Relaxed structures: Zr3S2Se2Te2

Biaxial strain was applied to Zr3S2Se2Te2 in the (0001) plane. Positive strain is tensile. Indices refer to the conventional cell of the ordered crystal (P-3m1). The atoms and the rest of the lattice relaxed, so that the only stress is the imposed one.

Zr3S2Se2Te2 (P-3m1), relaxed in r2SCAN+D3(BJ) (VASP):
{"group": "P-3m1", "cell": {"a": 3.808, "c": 18.861}, "sites": [["S", "2d", "1/3", "2/3", 0.9208], ["Se", "2d", "1/3", "2/3", 0.5828], ["Te", "2d", "1/3", "2/3", 0.249], ["Zr", "1b", 0, 0, 0.5], ["Zr", "2c", 0, 0, 0.1478]]}

Zr3S2Se2Te2 (P-3m1), relaxed in rev-vdW-DF2 (VASP):
{"group": "P-3m1", "cell": {"a": 3.783, "c": 18.781}, "sites": [["S", "2d", "1/3", "2/3", 0.9218], ["Se", "2d", "1/3", "2/3", 0.5848], ["Te", "2d", "1/3", "2/3", 0.2515], ["Zr", "1b", 0, 0, 0.5], ["Zr", "2c", 0, 0, 0.1482]]}

Zr3S2Se2Te2 (P-3m1), relaxed in BEEF-vdW (VASP):
{"group": "P-3m1", "cell": {"a": 3.829, "c": 20.134}, "sites": [["S", "2d", "1/3", "2/3", 0.9156], ["Se", "2d", "1/3", "2/3", 0.5787], ["Te", "2d", "1/3", "2/3", 0.2453], ["Zr", "1b", 0, 0, 0.5], ["Zr", "2c", 0, 0, 0.1488]]}

Zr3S2Se2Te2 (P-3m1), -2% biaxial strain in the (0001) plane, relaxed in r2SCAN+D3(BJ) (VASP):
{"group": "P-3m1", "cell": {"a": 3.732, "c": 19.057}, "sites": [["S", "2d", "1/3", "2/3", 0.9222], ["Se", "2d", "1/3", "2/3", 0.5837], ["Te", "2d", "1/3", "2/3", 0.2498], ["Zr", "1b", 0, 0, 0.5], ["Zr", "2c", 0, 0, 0.148]]}

Zr3S2Se2Te2 (P-3m1), -2% biaxial strain in the (0001) plane, relaxed in rev-vdW-DF2 (VASP):
{"group": "P-3m1", "cell": {"a": 3.708, "c": 18.975}, "sites": [["S", "2d", "1/3", "2/3", 0.9234], ["Se", "2d", "1/3", "2/3", 0.5857], ["Te", "2d", "1/3", "2/3", 0.2524], ["Zr", "1b", 0, 0, 0.5], ["Zr", "2c", 0, 0, 0.1483]]}

Zr3S2Se2Te2 (P-3m1), -2% biaxial strain in the (0001) plane, relaxed in BEEF-vdW (VASP):
{"group": "P-3m1", "cell": {"a": 3.753, "c": 20.212}, "sites": [["S", "2d", "1/3", "2/3", 0.9164], ["Se", "2d", "1/3", "2/3", 0.5801], ["Te", "2d", "1/3", "2/3", 0.2474], ["Zr", "1b", 0, 0, 0.5], ["Zr", "2c", 0, 0, 0.1498]]}

Zr3S2Se2Te2 (P-3m1), -1% biaxial strain in the (0001) plane, relaxed in r2SCAN+D3(BJ) (VASP):
{"group": "P-3m1", "cell": {"a": 3.77, "c": 18.967}, "sites": [["S", "2d", "1/3", "2/3", 0.9215], ["Se", "2d", "1/3", "2/3", 0.5832], ["Te", "2d", "1/3", "2/3", 0.2494], ["Zr", "1b", 0, 0, 0.5], ["Zr", "2c", 0, 0, 0.1479]]}

Zr3S2Se2Te2 (P-3m1), -1% biaxial strain in the (0001) plane, relaxed in rev-vdW-DF2 (VASP):
{"group": "P-3m1", "cell": {"a": 3.745, "c": 18.874}, "sites": [["S", "2d", "1/3", "2/3", 0.9225], ["Se", "2d", "1/3", "2/3", 0.5853], ["Te", "2d", "1/3", "2/3", 0.2519], ["Zr", "1b", 0, 0, 0.5], ["Zr", "2c", 0, 0, 0.1483]]}

Zr3S2Se2Te2 (P-3m1), -1% biaxial strain in the (0001) plane, relaxed in BEEF-vdW (VASP):
{"group": "P-3m1", "cell": {"a": 3.791, "c": 20.189}, "sites": [["S", "2d", "1/3", "2/3", 0.9163], ["Se", "2d", "1/3", "2/3", 0.5793], ["Te", "2d", "1/3", "2/3", 0.246], ["Zr", "1b", 0, 0, 0.5], ["Zr", "2c", 0, 0, 0.149]]}

Zr3S2Se2Te2 (P-3m1), +1% biaxial strain in the (0001) plane, relaxed in r2SCAN+D3(BJ) (VASP):
{"group": "P-3m1", "cell": {"a": 3.846, "c": 18.761}, "sites": [["S", "2d", "1/3", "2/3", 0.9202], ["Se", "2d", "1/3", "2/3", 0.5823], ["Te", "2d", "1/3", "2/3", 0.2485], ["Zr", "1b", 0, 0, 0.5], ["Zr", "2c", 0, 0, 0.1477]]}

Zr3S2Se2Te2 (P-3m1), +1% biaxial strain in the (0001) plane, relaxed in rev-vdW-DF2 (VASP):
{"group": "P-3m1", "cell": {"a": 3.821, "c": 18.689}, "sites": [["S", "2d", "1/3", "2/3", 0.921], ["Se", "2d", "1/3", "2/3", 0.5843], ["Te", "2d", "1/3", "2/3", 0.2512], ["Zr", "1b", 0, 0, 0.5], ["Zr", "2c", 0, 0, 0.1482]]}

Zr3S2Se2Te2 (P-3m1), +1% biaxial strain in the (0001) plane, relaxed in BEEF-vdW (VASP):
{"group": "P-3m1", "cell": {"a": 3.867, "c": 20.079}, "sites": [["S", "2d", "1/3", "2/3", 0.9152], ["Se", "2d", "1/3", "2/3", 0.578], ["Te", "2d", "1/3", "2/3", 0.2443], ["Zr", "1b", 0, 0, 0.5], ["Zr", "2c", 0, 0, 0.1483]]}

Zr3S2Se2Te2 (P-3m1), +2% biaxial strain in the (0001) plane, relaxed in r2SCAN+D3(BJ) (VASP):
{"group": "P-3m1", "cell": {"a": 3.884, "c": 18.662}, "sites": [["S", "2d", "1/3", "2/3", 0.9196], ["Se", "2d", "1/3", "2/3", 0.5817], ["Te", "2d", "1/3", "2/3", 0.248], ["Zr", "1b", 0, 0, 0.5], ["Zr", "2c", 0, 0, 0.1475]]}

Zr3S2Se2Te2 (P-3m1), +2% biaxial strain in the (0001) plane, relaxed in rev-vdW-DF2 (VASP):
{"group": "P-3m1", "cell": {"a": 3.859, "c": 18.582}, "sites": [["S", "2d", "1/3", "2/3", 0.9204], ["Se", "2d", "1/3", "2/3", 0.5838], ["Te", "2d", "1/3", "2/3", 0.2508], ["Zr", "1b", 0, 0, 0.5], ["Zr", "2c", 0, 0, 0.1479]]}

Zr3S2Se2Te2 (P-3m1), +2% biaxial strain in the (0001) plane, relaxed in BEEF-vdW (VASP):
{"group": "P-3m1", "cell": {"a": 3.906, "c": 20.024}, "sites": [["S", "2d", "1/3", "2/3", 0.9146], ["Se", "2d", "1/3", "2/3", 0.5774], ["Te", "2d", "1/3", "2/3", 0.2433], ["Zr", "1b", 0, 0, 0.5], ["Zr", "2c", 0, 0, 0.1479]]}

Zr3S2Se2Te2 (P-3m1), +2% biaxial strain in the (0001) plane, other dimensions held, relaxed in r2SCAN+D3(BJ) (VASP):
{"group": "P-3m1", "cell": {"a": 3.884, "c": 18.872}, "sites": [["S", "2d", "1/3", "2/3", 0.9189], ["Se", "2d", "1/3", "2/3", 0.5809], ["Te", "2d", "1/3", "2/3", 0.2472], ["Zr", "1b", 0, 0, 0.5], ["Zr", "2c", 0, 0, 0.1476]]}

Zr3S2Se2Te2 (P-3m1), +2% biaxial strain in the (0001) plane, other dimensions held, relaxed in rev-vdW-DF2 (VASP):
{"group": "P-3m1", "cell": {"a": 3.859, "c": 18.782}, "sites": [["S", "2d", "1/3", "2/3", 0.9197], ["Se", "2d", "1/3", "2/3", 0.5831], ["Te", "2d", "1/3", "2/3", 0.25], ["Zr", "1b", 0, 0, 0.5], ["Zr", "2c", 0, 0, 0.1481]]}

Zr3S2Se2Te2 (P-3m1), +2% biaxial strain in the (0001) plane, other dimensions held, relaxed in BEEF-vdW (VASP):
{"group": "P-3m1", "cell": {"a": 3.906, "c": 20.137}, "sites": [["S", "2d", "1/3", "2/3", 0.9145], ["Se", "2d", "1/3", "2/3", 0.5769], ["Te", "2d", "1/3", "2/3", 0.2426], ["Zr", "1b", 0, 0, 0.5], ["Zr", "2c", 0, 0, 0.1477]]}
